Relaxed structures: Li2CdSiGe2

Films of Li2CdSiGe2 with (11-20) faces were cut to different thicknesses. Each has the bulk's composition, and bare surfaces. Indices refer to the conventional cell of the ordered crystal (R3m). The in-plane lattice was held at the bulk's, and all atoms relaxed.

The (11-20) surface of Li2CdSiGe2 (R3m), 4.3 Å film, relaxed in PBE (GPAW):
12
Lattice="7.5122 0 0 -2.5162 7.0976 0 0 0 15.1738" pbc="T T F"
Ge 3.942 2.68 6.11
Li 1.326 1.67 6.173
Li 3.765 5.397 6.281
Ge -1.201 6.009 6.728
Si 5.974 3.568 6.999
Cd 3.689 0.193 7.082
Cd 2.431 3.742 8.092
Si 7.232 0.019 8.175
Ge 0.057 2.46 8.446
Li 5.023 1.848 8.892
Li 0.068 5.219 9.001
Ge 2.684 6.229 9.064

The (11-20) surface of Li2CdSiGe2 (R3m), 6.5 Å film, relaxed in PBE (GPAW):
18
Lattice="7.5122 0 0 -2.5162 7.0976 0 0 0 17.3477" pbc="T T F"
Ge 4.035 2.684 6.132
Li 3.591 5.26 6.205
Li 1.364 1.907 6.342
Ge -1.431 6.137 6.548
Cd 3.561 0.152 6.862
Si 5.809 3.793 7.409
Li 5.096 1.601 8.674
Ge 0.144 2.481 8.674
Cd 2.837 3.384 8.674
Li 0.225 5.222 8.674
Ge 2.746 6.103 8.674
Si -2.45 6.995 8.674
Si 5.809 3.793 9.939
Cd 3.561 0.152 10.486
Ge -1.431 6.137 10.8
Li 1.364 1.907 11.006
Li 3.591 5.26 11.143
Ge 4.035 2.684 11.216

The (11-20) surface of Li2CdSiGe2 (R3m), 8.7 Å film, relaxed in PBE (GPAW):
24
Lattice="7.5122 0 0 -2.5162 7.0976 0 0 0 19.5215" pbc="T T F"
Ge 3.95 2.771 6.12
Li 1.268 2.026 6.204
Li 3.655 5.37 6.318
Ge -1.365 6.058 6.623
Cd 3.496 0.237 6.865
Si 6.055 3.579 6.909
Ge 0.009 2.47 8.641
Cd 2.649 3.498 8.593
Ge 2.65 6.199 8.64
Li 4.986 1.772 8.658
Li 0.145 5.223 8.736
Si 4.977 6.931 8.703
Li 1.403 1.674 10.786
Si 6.235 3.382 10.819
Ge 3.908 2.65 10.882
Li 3.727 5.321 10.864
Ge -1.249 6.019 10.881
Cd 1.39 7.047 10.929
Si 7.313 0.03 12.612
Cd 2.238 3.786 12.657
Ge -0.107 2.509 12.899
Li 4.913 1.821 13.203
Li 0.01 5.575 13.317
Ge 2.692 6.32 13.402
